Relaxed structures: IF5

Hydrostatic pressure was applied to IF5. The atoms and the lattice relaxed at each pressure.

IF5 (Cmc21), relaxed in rev-vdW-DF2 (VASP):
{"group": "Cmc2_1", "cell": {"a": 6.568, "b": 7.001, "c": 8.384}, "sites": [["F", "4a", 0, 0.0211, 0.206], ["F", "4a", 0, 0.3515, 0.8411], ["F", "4a", 0, 0.363, 0.1397], ["F", "8b", 0.2101, 0.3037, 0.5114], ["I", "4a", 0, 0.1576, 0.9997]]}

IF5 (Cmc21), at 1 GPa, relaxed in HSE06+D3 (VASP):
{"group": "Cmc2_1", "cell": {"a": 6.451, "b": 6.97, "c": 8.361}, "sites": [["F", "4a", 0, 0.0329, 0.7966], ["F", "4a", 0, 0.3505, 0.1567], ["F", "4a", 0, 0.3653, 0.8655], ["F", "8b", 0.2122, 0.2991, 0.4861], ["I", "4a", 0, 0.1607, 0.9998]]}

IF5 (Cmc21), at 1 GPa, relaxed in rev-vdW-DF2 (VASP):
{"group": "Cmc2_1", "cell": {"a": 6.426, "b": 6.829, "c": 8.284}, "sites": [["F", "4a", 0, 0.018, 0.2102], ["F", "4a", 0, 0.3543, 0.8394], ["F", "4a", 0, 0.3658, 0.1414], ["F", "8b", 0.2043, 0.3013, 0.5094], ["I", "4a", 0, 0.1557, 0.9994]]}

IF5 (Cmc21), at 1 GPa, relaxed in r2SCAN+D3(BJ) (VASP):
{"group": "Cmc2_1", "cell": {"a": 6.344, "b": 6.631, "c": 8.424}, "sites": [["F", "4a", 0, 0.0253, 0.2062], ["F", "4a", 0, 0.3553, 0.8432], ["F", "4a", 0, 0.3735, 0.1342], ["F", "8b", 0.2056, 0.2965, 0.5125], ["I", "4a", 0, 0.1562, 0.0008]]}

IF5 (Cmc21), at 2 GPa, relaxed in HSE06+D3 (VASP):
{"group": "Cmc2_1", "cell": {"a": 6.346, "b": 6.811, "c": 8.279}, "sites": [["F", "4a", 0, 0.0293, 0.7937], ["F", "4a", 0, 0.3525, 0.1581], ["F", "4a", 0, 0.3675, 0.864], ["F", "8b", 0.2078, 0.2978, 0.4875], ["I", "4a", 0, 0.1586, 0]]}

IF5 (Cmc21), at 2 GPa, relaxed in rev-vdW-DF2 (VASP):
{"group": "Cmc2_1", "cell": {"a": 6.338, "b": 6.7, "c": 8.219}, "sites": [["F", "4a", 0, 0.0155, 0.7868], ["F", "4a", 0, 0.3565, 0.1614], ["F", "4a", 0, 0.3676, 0.8573], ["F", "8b", 0.2008, 0.2995, 0.4922], ["I", "4a", 0, 0.1541, 0.0008]]}

IF5 (Cmc21), at 2 GPa, relaxed in r2SCAN+D3(BJ) (VASP):
{"group": "Cmc2_1", "cell": {"a": 6.265, "b": 6.532, "c": 8.343}, "sites": [["F", "4a", 0, 0.0198, 0.7923], ["F", "4a", 0, 0.3577, 0.1573], ["F", "4a", 0, 0.3724, 0.8632], ["F", "8b", 0.2023, 0.2965, 0.4891], ["I", "4a", 0, 0.1538, 0.9998]]}

IF5 (Cmc21), at 3 GPa, relaxed in HSE06+D3 (VASP):
{"group": "Cmc2_1", "cell": {"a": 6.271, "b": 6.692, "c": 8.218}, "sites": [["F", "4a", 0, 0.0269, 0.7911], ["F", "4a", 0, 0.3539, 0.1592], ["F", "4a", 0, 0.3693, 0.8629], ["F", "8b", 0.2048, 0.2965, 0.4886], ["I", "4a", 0, 0.157, 0.0001]]}

IF5 (Cmc21), at 3 GPa, relaxed in rev-vdW-DF2 (VASP):
{"group": "Cmc2_1", "cell": {"a": 6.275, "b": 6.601, "c": 8.168}, "sites": [["F", "4a", 0, 0.0136, 0.2158], ["F", "4a", 0, 0.3581, 0.838], ["F", "4a", 0, 0.3688, 0.1436], ["F", "8b", 0.1983, 0.2981, 0.5065], ["I", "4a", 0, 0.1527, 0.9989]]}

IF5 (Cmc21), at 3 GPa, relaxed in r2SCAN+D3(BJ) (VASP):
{"group": "Cmc2_1", "cell": {"a": 6.207, "b": 6.454, "c": 8.279}, "sites": [["F", "4a", 0, 0.0177, 0.7903], ["F", "4a", 0, 0.3592, 0.1581], ["F", "4a", 0, 0.3731, 0.8619], ["F", "8b", 0.1999, 0.2955, 0.4902], ["I", "4a", 0, 0.1526, 0.0001]]}

IF5 (Cmc21), at 4 GPa, relaxed in HSE06+D3 (VASP):
{"group": "Cmc2_1", "cell": {"a": 6.211, "b": 6.589, "c": 8.174}, "sites": [["F", "4a", 0, 0.026, 0.7883], ["F", "4a", 0, 0.3544, 0.1604], ["F", "4a", 0, 0.3716, 0.8626], ["F", "8b", 0.2024, 0.2952, 0.4898], ["I", "4a", 0, 0.1556, 0.9999]]}

IF5 (Cmc21), at 4 GPa, relaxed in rev-vdW-DF2 (VASP):
{"group": "Cmc2_1", "cell": {"a": 6.223, "b": 6.519, "c": 8.126}, "sites": [["F", "4a", 0, 0.0122, 0.2181], ["F", "4a", 0, 0.3594, 0.8375], ["F", "4a", 0, 0.3699, 0.1443], ["F", "8b", 0.1963, 0.2968, 0.5053], ["I", "4a", 0, 0.1514, 0.9987]]}

IF5 (Cmc21), at 4 GPa, relaxed in r2SCAN+D3(BJ) (VASP):
{"group": "Cmc2_1", "cell": {"a": 6.159, "b": 6.388, "c": 8.227}, "sites": [["F", "4a", 0, 0.016, 0.7885], ["F", "4a", 0, 0.3604, 0.1587], ["F", "4a", 0, 0.3736, 0.8609], ["F", "8b", 0.198, 0.2946, 0.4911], ["I", "4a", 0, 0.1515, 0.0003]]}
